Relaxed structures: Ga6P3Sb2As

One point defect at a time was put into Ga6P3Sb2As: P-on-Ga antisite (site 2 of 3); Sb vacancy; As-on-Sb antisite. The perfect cell has 48 atoms. Its lattice was held, and the atoms relaxed.

A neutral P-on-Ga antisite (site 2 of 3) in Ga6P3Sb2As (P1), 48-atom cell, relaxed in r2SCAN:
48
Lattice="-0.0189 -8.0758 5.7296 -8.0806 -0.0178 5.731 -4.0338 -4.0339 -11.4403" pbc="T T T"
Ga -4.043 -6.068 -9.832
P -4.183 -4.041 -8.583
P -4.07 -8.081 -8.535
P -8.138 -4.052 -8.52
Ga -6.051 -7.935 -7.18
Ga -6.137 -4.093 -7.196
Sb -6.067 -10.069 -5.723
As -6.097 -6.009 -5.644
Ga -3.99 -10.102 -4.194
Ga -8.072 -6.039 -4.159
Ga -8.079 -10.125 -4.089
Ga -4.151 -6.048 -4.142
Ga -3.993 -2.043 -4.088
P -4.032 -8.077 -2.862
P -8.324 -4.069 -2.86
P -8.1 -8.089 -2.835
P -3.868 -4.059 -2.735
Ga -6.056 -8.084 -1.592
Ga -10.269 -4.091 -1.629
P -5.894 -3.87 -1.605
Ga -10.127 -8.182 -1.49
Ga -1.848 -4.134 -1.503
Sb -5.995 -5.936 -0.082
As -10.149 -10.116 0.009
Sb -10.167 -6.079 0.029
As -1.988 -6.057 0.003
Sb -10.085 -2.051 -0.022
As -5.982 -2.061 -0.017
Sb -2.025 -2.031 -0.008
Sb -6.118 -10.088 0.099
Ga -8.07 -6.058 1.549
Ga -3.918 -6.01 1.506
Ga -7.977 -2.08 1.486
Ga -4.093 -2.001 1.549
Ga -8.27 -10.17 1.565
P -4.047 -8.057 2.844
P -7.971 -4.074 2.846
P -8.107 -8.106 2.852
P -3.973 -4.007 2.851
Ga -2.014 -8.079 4.106
Ga -5.982 -4.096 4.122
Ga -6.075 -8.19 4.165
Ga -10.102 -7.995 4.219
Sb -6.081 -6.125 5.744
Sb -6.073 -2.054 5.708
Ga -8.177 -6.063 7.267
P -8.08 -8.099 8.536
Ga -6.135 -8.013 9.95

A neutral P-on-Ga antisite (site 2 of 3) in Ga6P3Sb2As (P1), 48-atom cell, relaxed in PBE (doubtful: it relaxed to a cell whose proportions differ from the given one's by over 8%):
48
Lattice="-0.0153 -8.1595 5.7981 -8.1593 -0.0153 5.798 -4.0823 -4.0822 -11.5889" pbc="T T T"
Ga -4.093 -6.141 -9.961
P -4.208 -4.089 -8.698
P -4.114 -8.173 -8.65
P -8.221 -4.099 -8.637
Ga -6.119 -8.029 -7.286
Ga -6.194 -4.136 -7.3
Sb -6.132 -10.182 -5.803
As -6.156 -6.08 -5.733
Ga -4.033 -10.211 -4.255
Ga -8.146 -6.111 -4.225
Ga -4.192 -6.113 -4.206
Ga -8.163 -10.235 -4.15
Ga -4.041 -2.072 -4.141
P -8.182 -8.175 -2.883
P -4.072 -8.162 -2.911
P -8.357 -4.109 -2.895
P -3.943 -4.11 -2.782
Ga -10.348 -4.133 -1.658
Ga -6.116 -8.167 -1.631
P -6.011 -3.919 -1.621
Ga -10.227 -8.268 -1.519
Ga -1.894 -4.177 -1.532
Sb -6.066 -6.007 -0.084
As -10.245 -10.227 0.002
Sb -10.261 -6.143 0.018
As -2.012 -6.121 -0.002
Sb -10.188 -2.074 -0.025
As -6.061 -2.083 -0.015
Sb -2.05 -2.053 -0.011
Sb -6.172 -10.189 0.079
Ga -3.961 -6.073 1.521
Ga -8.066 -2.093 1.513
Ga -8.336 -10.264 1.571
Ga -8.152 -6.122 1.574
Ga -4.139 -2.025 1.565
P -8.187 -8.19 2.885
P -4.089 -8.145 2.872
P -8.06 -4.112 2.882
P -4.017 -4.052 2.884
Ga -6.134 -8.275 4.212
Ga -2.037 -8.163 4.153
Ga -6.046 -4.137 4.171
Ga -10.205 -8.082 4.262
Sb -6.138 -6.188 5.812
Sb -6.13 -2.07 5.78
Ga -8.257 -6.124 7.352
P -8.158 -8.177 8.642
Ga -6.187 -8.094 10.064

A neutral Sb vacancy in Ga6P3Sb2As (P1), 48-atom cell, relaxed in r2SCAN:
47
Lattice="-0.0189 -8.0758 5.7296 -8.0806 -0.0178 5.731 -4.0338 -4.0339 -11.4403" pbc="T T T"
P -8.076 -4.112 -8.492
P -4.096 -4.062 -8.537
Ga -6.089 -4.159 -7.159
As -6.173 -6.17 -5.686
Ga -4.025 -10.128 -4.173
Ga -8.175 -6.065 -4.198
Ga -4.201 -6.032 -4.202
Ga -3.997 -2.002 -4.194
Ga -8.062 -10.197 -4.094
P -8.116 -8.114 -2.873
P -4.04 -8.047 -2.888
P -8.067 -4.011 -2.878
P -4.037 -4.001 -2.881
Ga -6.081 -8.069 -1.615
Ga -10.103 -4.017 -1.601
Ga -1.985 -3.485 -1.604
Ga -10.151 -8.17 -1.525
Ga -2.044 -7.782 -1.498
Ga -6.02 -3.886 -1.532
As -2.029 -5.713 -0.074
As -10.148 -10.115 0.016
Sb -6.108 -10.099 0.023
Sb -10.141 -6.068 0.022
Sb -6.023 -6.021 -0.001
As -5.675 -2.017 0.019
Ga -7.736 -2 1.431
Ga -8.225 -10.049 1.546
Ga -3.899 -6.028 1.533
Ga -8.076 -6.047 1.624
Ga -3.51 -2.048 1.595
Ga -0.673 -2.045 1.627
P -3.982 -8.104 2.845
P -8.021 -3.976 2.82
P -8.085 -8.067 2.93
P -3.994 -4.054 2.904
P -0.112 -4.081 2.919
Ga -1.979 -8.758 4.094
Ga -5.984 -8.179 4.205
Ga -6.056 -4.002 4.162
Ga -2.063 -4.19 4.314
Sb -9.978 -9.991 5.702
Sb -2.023 -6.459 5.687
Sb -6.095 -6.089 5.753
Sb -6.415 -2.019 5.834
Ga -8.252 -6.044 7.244
P -8.063 -8.115 8.526
Ga -6.13 -8.05 9.953

A neutral Sb vacancy in Ga6P3Sb2As (P1), 48-atom cell, relaxed in PBE (doubtful: it relaxed to a cell whose proportions differ from the given one's by over 8%):
47
Lattice="-0.0153 -8.1595 5.7981 -8.1593 -0.0153 5.798 -4.0823 -4.0822 -11.5889" pbc="T T T"
P -4.14 -4.106 -8.656
P -8.159 -4.155 -8.612
Ga -6.151 -4.204 -7.264
As -6.238 -6.238 -5.77
Ga -8.261 -6.13 -4.259
Ga -4.248 -6.098 -4.26
Ga -8.144 -10.302 -4.155
Ga -4.075 -10.233 -4.233
Ga -4.041 -2.026 -4.24
P -8.2 -8.2 -2.918
P -4.083 -8.132 -2.93
P -8.153 -4.055 -2.922
P -4.083 -4.049 -2.918
Ga -10.257 -8.254 -1.556
Ga -6.145 -8.155 -1.644
Ga -10.209 -4.057 -1.631
Ga -6.087 -3.929 -1.559
Ga -2.009 -3.533 -1.616
Ga -2.068 -7.872 -1.522
As -2.049 -5.781 -0.075
As -10.252 -10.224 0.004
Sb -6.166 -10.208 0.015
Sb -10.242 -6.13 0.013
Sb -6.085 -6.087 -0.007
As -5.738 -2.039 0.014
Ga -7.818 -2.02 1.451
Ga -8.307 -10.155 1.558
Ga -8.158 -6.111 1.641
Ga -3.939 -6.098 1.552
Ga -3.551 -2.068 1.605
Ga -0.679 -2.062 1.637
P -4.022 -8.191 2.882
P -4.032 -4.099 2.932
P -0.107 -4.121 2.947
P -8.1 -4.019 2.853
P -8.167 -8.152 2.959
Ga -1.995 -8.853 4.147
Ga -6.114 -4.043 4.205
Ga -6.046 -8.263 4.251
Ga -2.079 -4.232 4.355
Sb -2.041 -6.524 5.749
Sb -10.077 -10.098 5.768
Sb -6.151 -6.15 5.82
Sb -6.475 -2.04 5.9
Ga -8.33 -6.107 7.332
P -8.136 -8.198 8.63
Ga -6.18 -8.134 10.067

A neutral As-on-Sb antisite in Ga6P3Sb2As (P1), 48-atom cell, relaxed in r2SCAN:
48
Lattice="-0.0189 -8.0758 5.7296 -8.0806 -0.0178 5.731 -4.0338 -4.0339 -11.4403" pbc="T T T"
Ga -4.126 -6.076 -9.926
P -4.054 -4.057 -8.613
Ga -6.059 -4.135 -7.238
As -6.074 -6.063 -5.705
Ga -3.965 -10.087 -4.2
Ga -8.014 -6.061 -4.192
Ga -4.144 -6.03 -4.185
Ga -8.07 -10.119 -4.105
Ga -4.01 -2.046 -4.111
P -4.032 -8.049 -2.88
P -8.066 -4.022 -2.886
P -8.084 -8.084 -2.845
P -4.049 -4.04 -2.793
Ga -6.05 -8.092 -1.582
Ga -10.095 -4.07 -1.614
Ga -10.123 -8.156 -1.518
Ga -2.046 -7.951 -1.503
Ga -6.077 -3.944 -1.5
Ga -2.026 -4.029 -1.433
As -10.118 -10.1 -0.007
Sb -6.081 -10.123 0.025
Sb -10.128 -6.076 0.025
Sb -6.05 -6.046 0.025
As -2.035 -6.022 0.015
As -6.033 -2.022 0.006
As -2.043 -2.045 0.012
Ga -4.044 -2.02 1.441
Ga -8.197 -10.082 1.518
Ga -7.974 -2.033 1.526
Ga -8.087 -6.072 1.633
Ga -3.948 -6.074 1.551
P -4.007 -4.014 2.818
P -8.116 -8.099 2.907
P -4.029 -8.109 2.903
P -8.091 -4.034 2.9
P -0.052 -4.039 2.868
P -4.039 -0.045 2.866
Ga -6.031 -4.053 4.117
Ga -6.075 -8.172 4.217
Ga -2.013 -8.196 4.214
Ga -2.04 -3.958 4.214
Sb -10.09 -10.091 5.719
Sb -6.092 -6.081 5.747
Sb -2.018 -6.073 5.718
Sb -6.075 -2.016 5.716
Ga -8.204 -6.071 7.266
P -8.094 -8.095 8.59
Ga -6.079 -8.004 9.921

A neutral As-on-Sb antisite in Ga6P3Sb2As (P1), 48-atom cell, relaxed in PBE (doubtful: it relaxed to a cell whose proportions differ from the given one's by over 8%):
48
Lattice="-0.0153 -8.1595 5.7981 -8.1593 -0.0153 5.798 -4.0823 -4.0822 -11.5889" pbc="T T T"
Ga -4.172 -6.145 -10.053
P -4.101 -4.104 -8.726
Ga -6.126 -4.179 -7.337
As -6.139 -6.13 -5.785
Ga -4.012 -10.197 -4.259
Ga -8.1 -6.127 -4.251
Ga -8.155 -10.228 -4.164
Ga -4.187 -6.096 -4.242
Ga -4.055 -2.069 -4.162
P -8.168 -8.172 -2.89
P -4.075 -8.137 -2.923
P -8.15 -4.067 -2.93
P -4.092 -4.085 -2.834
Ga -6.113 -8.179 -1.612
Ga -10.2 -4.114 -1.646
Ga -10.227 -8.241 -1.548
Ga -2.068 -8.04 -1.529
Ga -2.047 -4.073 -1.455
Ga -6.14 -3.989 -1.526
As -10.221 -10.209 -0.018
Sb -6.14 -10.229 0.017
Sb -10.229 -6.139 0.016
Sb -6.113 -6.113 0.017
As -2.055 -6.089 0.011
As -2.062 -2.065 0.01
As -6.096 -2.044 0.001
Ga -8.278 -10.189 1.529
Ga -8.059 -2.054 1.541
Ga -4.085 -2.04 1.458
Ga -8.168 -6.136 1.648
Ga -3.99 -6.138 1.566
P -4.046 -4.057 2.849
P -8.196 -8.185 2.935
P -4.068 -8.194 2.933
P -8.171 -4.076 2.929
P -0.049 -4.082 2.902
P -4.078 -0.043 2.9
Ga -6.091 -4.095 4.161
Ga -6.135 -8.254 4.262
Ga -2.031 -8.279 4.259
Ga -2.058 -3.999 4.261
Sb -10.191 -10.199 5.78
Sb -6.148 -6.142 5.813
Sb -2.037 -6.136 5.785
Sb -6.133 -2.037 5.783
Ga -8.281 -6.132 7.351
P -8.171 -8.178 8.689
Ga -6.135 -8.087 10.038
